Co2NbWO8 (C2/m)

The starting structure is that of CrNbO4 (C2/m), with Cr replaced by Co, and the Nb on one of its sites replaced by W.

Method
VASP relaxed the atoms and the lattice in PBE+U, with PBE PAW potentials (O, Co, Nb_pv, W_sv), a 520 eV cutoff, Gaussian smearing of 0.05 eV, U = 3.32 eV on Co d, U = 6.2 eV on W d and 4×4×3 k-points along the computed cell's own vectors. r2SCAN was run once at that geometry, with no U, from the same starting spins. The spins are collinear and spin–orbit coupling is left out, so no moment has an orbital part. An atom's moment is the part within a sphere round it, so the atoms' moments needn't add up to the cell's. In a test, such moments on V to Ni lay typically 0.2 to 0.4 μB from measured ordered moments. In a test, a search of spin orders like the one below ended with antiparallel spins for three in four known antiferromagnets, and with parallel ones for seven in eight ferromagnets.

Computing times, on virtual CPUs of a shared server
Method | k-points | Work | Runs | Total CPU time
PBE+U (VASP) | 4×4×3 | 1 cell of 24 atoms, relaxed | 25 | 60 h
r2SCAN (VASP) | 4×4×3 | 1 cell of 24 atoms, fixed geometry | 1 | 1.9 h
A total includes any relaxation, mostly from another method's geometry, and further runs for band edges, spin states, other properties or references, whose cells and meshes can differ.

In a metal, r2SCAN tends to overstate moments. The PBE+U formation energy is against the pure elements, each relaxed by the same method but with no U on Co or W. It includes the fitted corrections of Wang et al. (2021) that the Materials Project uses: −0.687 eV for each O, −1.638 eV for each Co and −4.438 eV for each W. In a test on known compounds, such values lay typically 0.05 eV per atom from measured enthalpies, and over 0.18 in one case of ten. It doesn't show whether the crystal is stable against other compounds.

Structure
The crystal is monoclinic, C2/m (No. 12), with a = 9.644 Å, b = 9.051 Å, c = 7.836 Å, β = 114.3°. These and the sites are of the conventional cell, and the computed one has 24 atoms.

Element | Site | Position | Spin moment in PBE+U (μB) | Spin moment in r2SCAN (μB)
O | 4i | 0.1534, 0, 0.5866 | 0.05 | 0.06
O | 4i | 0.1525, 0, 0.0690 | −0.04 | −0.04
O | 8j | 0.1620, 0.3459, 0.0790 | −0.10 | −0.10
O | 8j | 0.3389, 0.1562, 0.4229 | 0.12 | 0.13
O | 8j | 0.0078, 0.1457, 0.7508 | −0.02 | −0.02
Co | 4i | 0.1946, 0, 0.3469 | 2.92 | 2.90
Co | 4g | 0, 0.2004, 0 | −2.91 | −2.89
Nb | 4h | 0, 0.2175, 1/2 | 0.00 | −0.01
W | 4i | 0.7935, 0, 0.1427 | 0.03 | 0.04

Results
Net spin moment of the 24-atom cell: PBE+U gives 0.11 μB, r2SCAN gives 0.16 μB
Formation energy: PBE+U gives −2.062 eV/atom
Volume: PBE+U gives 12.99 Å³ per atom

In PBE+U the state given has antiparallel spins that don't cancel, and no gap or one of under 0.1 eV. Its spins started with sizes of 4 μB on Co. The crystal was first relaxed from a start with parallel spins, and two other patterns of signs were then tried at that geometry. The lower lay 2 meV per atom of Co below the first state, so it was relaxed in its turn and is the one given. The first had parallel spins, with a net moment of 14.00 μB for this cell. So small a difference leaves the true order open. The same was done from low starting moments on Co, which ended 88 meV per atom higher, with up to 1.0 μB on Co. The relaxation kept the symmetry of the atoms and their starting spins. Any distortions of under 0.02 Å were then averaged out.